Relaxed structures: ScN

In ScN, a fraction x of the N atoms was replaced by P. Every composition used one cell of 8 atoms with 4 of these sites, and the atoms and the lattice relaxed.

Sc4PN3 (Pm-3m), unstable to distortion according to a learned potential, relaxed in HSE06 (our DFT code):
{"group": "Pm-3m", "cell": {"a": 4.733}, "sites": [["N", "3d", 0, 0, 0.5], ["P", "1b", 0.5, 0.5, 0.5], ["Sc", "1a", 0, 0, 0], ["Sc", "3c", 0, 0.5, 0.5]]}

Sc4PN3 (Pm-3m), unstable to distortion according to a learned potential, relaxed in HISS (our DFT code):
{"group": "Pm-3m", "cell": {"a": 4.727}, "sites": [["N", "3d", 0, 0, 0.5], ["P", "1b", 0.5, 0.5, 0.5], ["Sc", "1a", 0, 0, 0], ["Sc", "3c", 0, 0.5, 0.5]]}

Sc2PN (P4/mmm), relaxed in AM05 (VASP):
{"group": "P4/mmm", "cell": {"a": 3.461, "c": 4.945}, "sites": [["N", "1c", 0.5, 0.5, 0], ["P", "1b", 0, 0, 0.5], ["Sc", "1a", 0, 0, 0], ["Sc", "1d", 0.5, 0.5, 0.5]]}

Sc2PN (P4/mmm), relaxed in r2SCAN+D3(BJ)-ATM (our DFT code):
{"group": "P4/mmm", "cell": {"a": 3.483, "c": 4.972}, "sites": [["N", "1c", 0.5, 0.5, 0], ["P", "1b", 0, 0, 0.5], ["Sc", "1a", 0, 0, 0], ["Sc", "1d", 0.5, 0.5, 0.5]]}

Sc2PN (P4/mmm), relaxed in HSE06 (our DFT code):
{"group": "P4/mmm", "cell": {"a": 3.487, "c": 4.984}, "sites": [["N", "1c", 0.5, 0.5, 0], ["P", "1b", 0, 0, 0.5], ["Sc", "1a", 0, 0, 0], ["Sc", "1d", 0.5, 0.5, 0.5]]}

Sc2PN (P4/mmm), relaxed in HISS (our DFT code):
{"group": "P4/mmm", "cell": {"a": 3.483, "c": 4.98}, "sites": [["N", "1c", 0.5, 0.5, 0], ["P", "1b", 0, 0, 0.5], ["Sc", "1a", 0, 0, 0], ["Sc", "1d", 0.5, 0.5, 0.5]]}

Sc4P3N (Pm-3m), unstable to distortion according to a learned potential, relaxed in HSE06 (our DFT code):
{"group": "Pm-3m", "cell": {"a": 5.14}, "sites": [["N", "1a", 0, 0, 0], ["P", "3c", 0, 0.5, 0.5], ["Sc", "1b", 0.5, 0.5, 0.5], ["Sc", "3d", 0, 0, 0.5]]}

Sc4P3N (Pm-3m), unstable to distortion according to a learned potential, relaxed in HISS (our DFT code):
{"group": "Pm-3m", "cell": {"a": 5.137}, "sites": [["N", "1a", 0, 0, 0], ["P", "3c", 0, 0.5, 0.5], ["Sc", "1b", 0.5, 0.5, 0.5], ["Sc", "3d", 0, 0, 0.5]]}

ScP (Fm-3m), relaxed in r2SCAN+D3(BJ)-ATM (our DFT code):
{"group": "Fm-3m", "cell": {"a": 5.297}, "sites": [["P", "4b", 0, 0, 0.5], ["Sc", "4a", 0, 0, 0]]}
